CsRb2Co3F9 (C2)

The starting structure is that of CsNiF3 (R-3m), with Ni replaced by Co, and the Cs on one of its sites replaced by Rb.

Method
VASP relaxed the atoms and the lattice in PBE+U, with PBE PAW potentials (F, Co, Rb_sv, Cs_sv), a 520 eV cutoff, Gaussian smearing of 0.05 eV, U = 3.32 eV on Co d and 4×4×4 k-points along the computed cell's own vectors. r2SCAN was run once at that geometry, with no U, from the same starting spins. The spins are collinear and spin–orbit coupling is left out, so no moment has an orbital part. An atom's moment is the part within a sphere round it, so the atoms' moments needn't add up to the cell's. In a test, such moments on V to Ni lay typically 0.2 to 0.4 μB from measured ordered moments. In a test, a search of spin orders like the one below ended with antiparallel spins for three in four known antiferromagnets, and with parallel ones for seven in eight ferromagnets.

Computing times, on virtual CPUs of a shared Intel Xeon server
Method | k-points | Work | Runs | Total CPU time
PBE+U (VASP) | 4×4×4 | 1 cell of 15 atoms, relaxed | 19 | 17 h
r2SCAN (VASP) | 4×4×4 | 1 cell of 15 atoms, fixed geometry | 1 | 5 h
A total includes any relaxation, mostly from another method's geometry, and further runs for band edges, spin states, other properties or references, whose cells and meshes can differ.

The PBE+U formation energy is against the pure elements, each relaxed by the same method but with no U on Co. It includes the fitted corrections of Wang et al. (2021) that the Materials Project uses: −0.462 eV for each F and −1.638 eV for each Co. In a test on known compounds, such values lay typically 0.05 eV per atom from measured enthalpies, and over 0.18 in one case of ten. It doesn't show whether the crystal is stable against other compounds.

Structure
The crystal is monoclinic, C2 (No. 5), with a = 10.654 Å, b = 6.156 Å, c = 8.393 Å, β = 115.2°. These and the sites are of the conventional cell, and the computed one has 15 atoms.

Element | Site | Position | Spin moment in PBE+U (μB) | Spin moment in r2SCAN (μB)
F | 2a | 0, 0.5051, 0 | 0.05 | 0.06
F | 4c | 0.2506, 0.2580, 0.0050 | 0.05 | 0.06
F | 4c | 0.0169, 0.7203, 0.3259 | 0.06 | 0.07
F | 4c | 0.2058, 0.4985, 0.6764 | 0.06 | 0.07
F | 4c | 0.0152, 0.2808, 0.3251 | 0.06 | 0.08
Co | 2b | 0, 0.5002, 1/2 | 2.76 | 2.72
Co | 4c | 0.3807, 0.0013, 0.1408 | 2.80 | 2.78
Rb | 4c | 0.2146, 0.0009, 0.6428 | 0.00 | 0.00
Cs | 2a | 0, 0.0005, 0 | 0.00 | 0.00

Results
Property | Method and value
Net spin moment of the 15-atom cell | PBE+U gives 9.00 μB, r2SCAN gives 9.00 μB
Formation energy | PBE+U gives −2.632 eV/atom
Volume | PBE+U gives 16.60 Å³ per atom

In PBE+U the state given has parallel spins, and a gap at the computed k-points. Its spins started with sizes of 4 μB on Co. The crystal was first relaxed from a start with parallel spins, and two other patterns of signs were then tried at that geometry. The first state was taken further. The nearest other had antiparallel spins that don't cancel, with a net moment of 2.89 μB for this cell, and lay 272 meV per atom of Co above it. An order that wasn't tried may lie lower. While the symmetry was kept, the lowest of these states had partly filled d levels and no gap. So it was relaxed again with no symmetry, which lets the d orbitals fill otherwise. That lowered it by 106 meV per atom, and gave the structure and values here. The orders weren't compared again. Any distortions of under 0.02 Å were then averaged out. The crystal started in the space group R-3m and ended in C2. That change may belong to this one state at 0 K, and need not be seen in a sample.